Relaxed structures: SnO2

In SnO2, one O atom in 32 was replaced by N or Cl. All runs used one cell of 48 atoms, in which the atoms and the lattice relaxed.

N substituting for O in SnO2 (P42/mnm), 1 in 32, spin-polarized, relaxed in r2SCAN:
{"group": "Fmm2", "cell": {"a": 12.818, "b": 13.478, "c": 13.502}, "sites": [["N", "4a", 0, 0, 0.5266], ["O", "4a", 0, 0, 0.0278], ["O", "4a", 0, 0, 0.2202], ["O", "4a", 0, 0, 0.7245], ["O", "8b", 0.25, 0.25, 0.2778], ["O", "8b", 0.25, 0.25, 0.4721], ["O", "8c", 0, 0.2488, 0.4722], ["O", "8c", 0, 0.25, 0.2782], ["O", "8d", 0.2494, 0, 0.2225], ["O", "8d", 0.2495, 0, 0.0283], ["O", "16e", 0.1247, 0.1535, 0.6255], ["O", "16e", 0.1251, 0.1528, 0.1249], ["O", "16e", 0.1252, 0.0971, 0.8756], ["O", "16e", 0.1256, 0.0974, 0.3732], ["Sn", "4a", 0, 0, 0.371], ["Sn", "4a", 0, 0, 0.8757], ["Sn", "8b", 0.25, 0.25, 0.125], ["Sn", "8c", 0, 0.2492, 0.1254], ["Sn", "8d", 0.1252, 0, 0.1241], ["Sn", "8d", 0.1262, 0, 0.6274], ["Sn", "8d", 0.2499, 0, 0.3758], ["Sn", "16e", 0.1251, 0.2499, 0.875]]}

N substituting for O in SnO2 (P42/mnm), 1 in 32, spin-polarized, relaxed in PBEsol:
{"group": "Fmm2", "cell": {"a": 12.863, "b": 13.508, "c": 13.523}, "sites": [["N", "4a", 0, 0, 0.5268], ["O", "4a", 0, 0, 0.0281], ["O", "4a", 0, 0, 0.2203], ["O", "4a", 0, 0, 0.7242], ["O", "8b", 0.25, 0.25, 0.278], ["O", "8b", 0.25, 0.25, 0.472], ["O", "8c", 0, 0.2489, 0.4721], ["O", "8c", 0, 0.2499, 0.2784], ["O", "8d", 0.2494, 0, 0.0284], ["O", "8d", 0.2496, 0, 0.2222], ["O", "16e", 0.1247, 0.1538, 0.6256], ["O", "16e", 0.1251, 0.1529, 0.125], ["O", "16e", 0.1251, 0.0969, 0.8755], ["O", "16e", 0.1257, 0.0972, 0.3732], ["Sn", "4a", 0, 0, 0.3714], ["Sn", "4a", 0, 0, 0.8756], ["Sn", "8b", 0.25, 0.25, 0.125], ["Sn", "8c", 0, 0.2491, 0.1254], ["Sn", "8d", 0.1252, 0, 0.1242], ["Sn", "8d", 0.1259, 0, 0.6269], ["Sn", "8d", 0.2499, 0, 0.8756], ["Sn", "16e", 0.1251, 0.2499, 0.875]]}

N substituting for O in SnO2 (P42/mnm), 1 in 32, spin-polarized, relaxed in r2SCAN+D3(BJ)-ATM:
{"group": "Fmm2", "cell": {"a": 12.804, "b": 13.451, "c": 13.474}, "sites": [["N", "4a", 0, 0, 0.5266], ["O", "4a", 0, 0, 0.0278], ["O", "4a", 0, 0, 0.2203], ["O", "4a", 0, 0, 0.7245], ["O", "8b", 0.25, 0.25, 0.2777], ["O", "8b", 0.25, 0.25, 0.4722], ["O", "8c", 0, 0.2488, 0.4723], ["O", "8c", 0, 0.25, 0.2781], ["O", "8d", 0.2494, 0, 0.2226], ["O", "8d", 0.2495, 0, 0.0283], ["O", "16e", 0.1247, 0.1535, 0.6254], ["O", "16e", 0.1251, 0.1527, 0.1249], ["O", "16e", 0.1252, 0.0971, 0.8757], ["O", "16e", 0.1256, 0.0974, 0.3732], ["Sn", "4a", 0, 0, 0.371], ["Sn", "4a", 0, 0, 0.8757], ["Sn", "8b", 0.25, 0.25, 0.125], ["Sn", "8c", 0, 0.2492, 0.1254], ["Sn", "8d", 0.1252, 0, 0.1241], ["Sn", "8d", 0.1261, 0, 0.6274], ["Sn", "8d", 0.2499, 0, 0.3758], ["Sn", "16e", 0.1251, 0.2499, 0.875]]}

Cl substituting for O in SnO2 (P42/mnm), 1 in 32, relaxed in r2SCAN:
{"group": "Fmm2", "cell": {"a": 12.911, "b": 13.468, "c": 13.778}, "sites": [["Cl", "4a", 0, 0, 0.5228], ["O", "4a", 0, 0, 0.0228], ["O", "4a", 0, 0, 0.206], ["O", "4a", 0, 0, 0.7262], ["O", "8b", 0.25, 0.25, 0.2785], ["O", "8b", 0.25, 0.25, 0.4725], ["O", "8c", 0, 0.2494, 0.4728], ["O", "8c", 0, 0.2496, 0.7783], ["O", "8d", 0.238, 0, 0.2272], ["O", "8d", 0.2453, 0, 0.5311], ["O", "16e", 0.1224, 0.0969, 0.3706], ["O", "16e", 0.1249, 0.1533, 0.1226], ["O", "16e", 0.126, 0.1517, 0.6303], ["O", "16e", 0.127, 0.0958, 0.8745], ["Sn", "4a", 0, 0, 0.3471], ["Sn", "4a", 0, 0, 0.8757], ["Sn", "8b", 0.25, 0.25, 0.1258], ["Sn", "8c", 0, 0.2496, 0.6257], ["Sn", "8d", 0.1254, 0, 0.1157], ["Sn", "8d", 0.1357, 0, 0.646], ["Sn", "8d", 0.2464, 0, 0.3798], ["Sn", "16e", 0.1251, 0.2495, 0.8751]]}

Cl substituting for O in SnO2 (P42/mnm), 1 in 32, relaxed in PBEsol:
{"group": "Fmm2", "cell": {"a": 12.951, "b": 13.493, "c": 13.801}, "sites": [["Cl", "4a", 0, 0, 0.5231], ["O", "4a", 0, 0, 0.0229], ["O", "4a", 0, 0, 0.2056], ["O", "4a", 0, 0, 0.7261], ["O", "8b", 0.25, 0.25, 0.2786], ["O", "8b", 0.25, 0.25, 0.4723], ["O", "8c", 0, 0.2496, 0.4726], ["O", "8c", 0, 0.2497, 0.7785], ["O", "8d", 0.2378, 0, 0.2271], ["O", "8d", 0.2451, 0, 0.5313], ["O", "16e", 0.1223, 0.0967, 0.3709], ["O", "16e", 0.1249, 0.1534, 0.1225], ["O", "16e", 0.1259, 0.1519, 0.6303], ["O", "16e", 0.1271, 0.0956, 0.8743], ["Sn", "4a", 0, 0, 0.347], ["Sn", "4a", 0, 0, 0.8757], ["Sn", "8b", 0.25, 0.25, 0.1258], ["Sn", "8c", 0, 0.2496, 0.6257], ["Sn", "8d", 0.1256, 0, 0.1154], ["Sn", "8d", 0.1356, 0, 0.6461], ["Sn", "8d", 0.2463, 0, 0.3799], ["Sn", "16e", 0.1251, 0.2495, 0.8752]]}

Cl substituting for O in SnO2 (P42/mnm), 1 in 32, relaxed in r2SCAN+D3(BJ)-ATM:
{"group": "Fmm2", "cell": {"a": 12.897, "b": 13.44, "c": 13.748}, "sites": [["Cl", "4a", 0, 0, 0.5228], ["O", "4a", 0, 0, 0.0227], ["O", "4a", 0, 0, 0.206], ["O", "4a", 0, 0, 0.7262], ["O", "8b", 0.25, 0.25, 0.2784], ["O", "8b", 0.25, 0.25, 0.4726], ["O", "8c", 0, 0.2494, 0.4728], ["O", "8c", 0, 0.2496, 0.7782], ["O", "8d", 0.2379, 0, 0.2273], ["O", "8d", 0.2452, 0, 0.5311], ["O", "16e", 0.1224, 0.097, 0.3706], ["O", "16e", 0.1249, 0.1532, 0.1226], ["O", "16e", 0.126, 0.1517, 0.6304], ["O", "16e", 0.127, 0.0958, 0.8745], ["Sn", "4a", 0, 0, 0.3471], ["Sn", "4a", 0, 0, 0.8757], ["Sn", "8b", 0.25, 0.25, 0.1258], ["Sn", "8c", 0, 0.2496, 0.6257], ["Sn", "8d", 0.1255, 0, 0.1156], ["Sn", "8d", 0.1357, 0, 0.6461], ["Sn", "8d", 0.2463, 0, 0.3798], ["Sn", "16e", 0.1251, 0.2495, 0.8752]]}
